Relaxed structures: Ti3Al

In Ti3Al, every Al atom was replaced by Ga, In or Bi. Each began in the structure of Ti3Al, and the atoms and the lattice relaxed within its symmetry.

Ti3Bi (P63/mmc), unstable to distortion according to a learned potential, relaxed in PBEsol:
{"group": "P6_3/mmc", "cell": {"a": 5.911, "c": 4.764}, "sites": [["Bi", "2c", "1/3", "2/3", 0.25], ["Ti", "6h", 0.1588, 0.3176, 0.75]]}

Ti3In (P63/mmc), held on the lattice of Ti3Al, relaxed in PBEsol:
{"group": "P6_3/mmc", "cell": {"a": 5.687, "c": 4.608}, "sites": [["In", "2c", "1/3", "2/3", 0.25], ["Ti", "6h", 0.165, 0.33, 0.75]]}
